Cubic Zr6Mn8Ni8Ge7 from first principles

The starting structure is that of Zr6Ni16Si7 (Fm-3m), with the Ni on one of its sites replaced by Mn, and Si replaced by Ge.

Method
VASP relaxed the atoms and the lattice in PBE, with PBE PAW potentials (Mn_pv, Ni_pv, Ge_d, Zr_sv), a 520 eV cutoff, Gaussian smearing of 0.1 eV and 4×4×4 k-points along the computed cell's own vectors. The spins are collinear and spin–orbit coupling is left out, so no moment has an orbital part. An atom's moment is the part within a sphere round it, so the atoms' moments needn't add up to the cell's. In a test, such moments on V to Ni lay typically 0.2 to 0.4 μB from measured ordered moments. In a test, a search of spin orders like the one below ended with antiparallel spins for three in four known antiferromagnets, and with parallel ones for seven in eight ferromagnets.

Computing times, on virtual CPUs of a shared Intel Xeon server
Method | k-points | Work | Runs | Total CPU time
PBE (VASP) | 4×4×4 | 1 cell of 29 atoms, relaxed | 5 | 8.2 h
A total includes any relaxation, mostly from another method's geometry, and further runs for band edges, spin states, other properties or references, whose cells and meshes can differ.

The PBE formation energy is against the pure elements, each relaxed by the same method, and has no fitted corrections. In a test on known compounds, such values lay typically 0.05 eV per atom from measured enthalpies, and over 0.18 in one case of ten. It doesn't show whether the crystal is stable against other compounds.

Structure
The crystal is cubic, Fm-3m (No. 225), with a = 11.716 Å. These and the sites are of the conventional cell, and the computed one has 29 atoms.

Element | Site | Position | Spin moment in PBE (μB)
Mn | 32f | 0.1775, 0.1775, 0.3225 | 0.72
Ni | 32f | 0.1188, 0.1188, 0.1188 | −0.02
Ge | 24d | 0, 1/4, 1/4 | −0.02
Ge | 4a | 0, 0, 0 | −0.01
Zr | 24e | 0, 0, 0.2982 | −0.06

Results
Property | Method and value
Net spin moment of the 29-atom cell | PBE gives 5.06 μB
Formation energy | PBE gives −0.433 eV/atom
Volume | PBE gives 13.87 Å³ per atom

In PBE the state given has parallel spins, and no gap or one of under 0.1 eV. Its spins started with sizes of 4 μB on Mn and 1.5 μB on Ni. The crystal was first relaxed from a start with parallel spins, and two other patterns of signs were then tried at that geometry. The first state is the one given. The nearest other had antiparallel spins that cancel, and lay 2 meV per atom of Mn above it. So small a difference leaves the true order open. The relaxation kept the symmetry of the atoms and their starting spins. Any distortions of under 0.02 Å were then averaged out.